Relaxed structures: Ga2S3

Films of Ga2S3 with (100) faces were cut to different thicknesses. Each has the bulk's composition, and bare surfaces. The in-plane lattice was held at the bulk's, and all atoms relaxed.

The (100) surface of Ga2S3 (Imm2), 3.6 Å film, relaxed in LDA (GPAW):
10
Lattice="10.9085 0 0 0 5.2009 0 0 0 14.8136" pbc="T T F"
S 5.454 3.832 6.127
S 1.671 3.656 6.547
S 9.238 3.656 6.547
Ga 3.698 2.88 7.034
Ga 7.211 2.88 7.034
Ga 1.756 0.279 7.78
Ga 9.152 0.279 7.78
S 3.783 1.055 8.266
S 7.125 1.055 8.266
S 0 1.231 8.686

The (100) surface of Ga2S3 (Imm2), 5.4 Å film, relaxed in LDA (GPAW):
15
Lattice="10.9085 0 0 0 5.2009 0 0 0 16.6273" pbc="T T F"
S 5.454 3.159 5.404
S 1.955 4.095 6.318
S 8.953 4.095 6.318
Ga 3.682 2.821 6.667
Ga 7.227 2.821 6.667
S 3.773 1.259 8.314
S 7.136 1.259 8.314
S 0 1.367 8.314
Ga 1.683 5.12 8.314
Ga 9.226 5.12 8.314
Ga 3.682 2.821 9.96
Ga 7.227 2.821 9.96
S 1.955 4.095 10.309
S 8.953 4.095 10.309
S 5.454 3.159 11.224

The (100) surface of Ga2S3 (Imm2), 7.3 Å film, relaxed in LDA (GPAW):
20
Lattice="10.9085 0 0 0 5.2009 0 0 0 18.4409" pbc="T T F"
S 5.454 3.408 5.658
S 1.839 3.945 6.343
S 9.069 3.945 6.343
Ga 3.694 2.894 6.865
Ga 7.215 2.894 6.865
Ga 1.714 5.188 8.191
Ga 9.194 5.188 8.191
S 3.727 1.189 8.357
S 7.181 1.189 8.357
S 0 1.365 8.558
S 5.454 3.966 9.883
S 1.727 3.79 10.084
S 9.181 3.79 10.084
Ga 3.74 2.587 10.25
Ga 7.169 2.587 10.25
Ga 1.761 0.294 11.576
Ga 9.148 0.294 11.576
S 3.615 1.344 12.098
S 7.294 1.344 12.098
S 0 0.808 12.783

The (100) surface of Ga2S3 (Imm2), 9.1 Å film, relaxed in LDA (GPAW):
25
Lattice="10.9085 0 0 0 5.2009 0 0 0 20.2546" pbc="T T F"
S 5.454 3.375 5.615
S 1.852 3.962 6.356
S 9.057 3.962 6.356
Ga 3.676 2.861 6.794
Ga 7.233 2.861 6.794
S 0 1.42 8.213
Ga 1.697 5.2 8.227
Ga 9.212 5.2 8.227
S 3.757 1.182 8.322
S 7.152 1.182 8.322
Ga 3.682 2.62 10.127
Ga 7.226 2.62 10.127
S 1.74 3.839 10.127
S 9.169 3.839 10.127
S 5.454 3.984 10.127
S 3.757 1.182 11.933
S 7.152 1.182 11.933
S 0 1.42 12.042
Ga 1.697 5.2 12.027
Ga 9.212 5.2 12.027
Ga 3.676 2.861 13.461
Ga 7.233 2.861 13.461
S 1.852 3.962 13.898
S 9.057 3.962 13.898
S 5.454 3.375 14.64
